Crystal record: Ni7As2Te (I4/mmm)

The starting structure is a calculated one from the Alexandria database (agm005870429).

Structure relaxed by r2SCAN in our DFT code. Also run on that structure: the hybrid HSE06 (our DFT code). Relaxed separately: PBEsol (our DFT code) and the machine-learned potential PET-OMat-S.

Computing times, on virtual CPUs of a shared AMD EPYC server
Method | k-points | One run
r2SCAN (our DFT code) | 9×9×9 | 97 s on 1 CPU
r2SCAN (GPAW) | 9×9×9 | not given
PBEsol (our DFT code) | 9×9×9 | 66 s on 1 CPU
r2SCAN+rVV10 (our DFT code) | 9×9×9 | 2.2 min on 2 CPUs
HSE06 (our DFT code) | 9×9×9 | 2.5 min on 16 CPUs
PET-OMat-S | n/a | under 1 s on 1 CPU
One run is the wall time to compute the 10-atom cell from scratch, at fixed geometry with those k-points, plus any analysis of its bands, orbitals and charges, which differs between methods.

The properties listed below are for a state with no moment on Ni. HSE06 tends to make a metal's bands too wide and its moments too large, so a GGA is often nearer to measurement. The density of states is a broadened average over interpolated bands, and can be 20% or more from the value at the Fermi level itself.

The crystal is tetragonal, I4/mmm (No. 139), with a = 3.831 Å, c = 17.783 Å. Its sites are Ni 2a (0, 0, 0), 4d (0, 1/2, 1/4), 8g (0, 1/2, 0.0994); As 4e (0, 0, 0.1733); Te 2b (0, 0, 1/2).

Formation energy (eV/atom): r2SCAN gives −0.109, PBEsol gives −0.160, PET-OMat-S gives −0.128
Volume per atom (Å³): r2SCAN gives 13.05, PBEsol gives 12.88, PET-OMat-S gives 13.42
Bulk modulus (GPa): PBEsol gives 175, PET-OMat-S gives 148
Density of states at E_F (states/eV per atom): r2SCAN gives 0.67, HSE06 gives 0.42, PBEsol gives 0.70
Highest phonon at Γ (cm⁻¹): PBEsol gives 290, PET-OMat-S gives 274

It has no band gap in r2SCAN, and the states at the Fermi level are mainly Ni d. It has none in HSE06 either.

At 0 K, PET-OMat-S finds no imaginary vibration in a supercell of 40 atoms.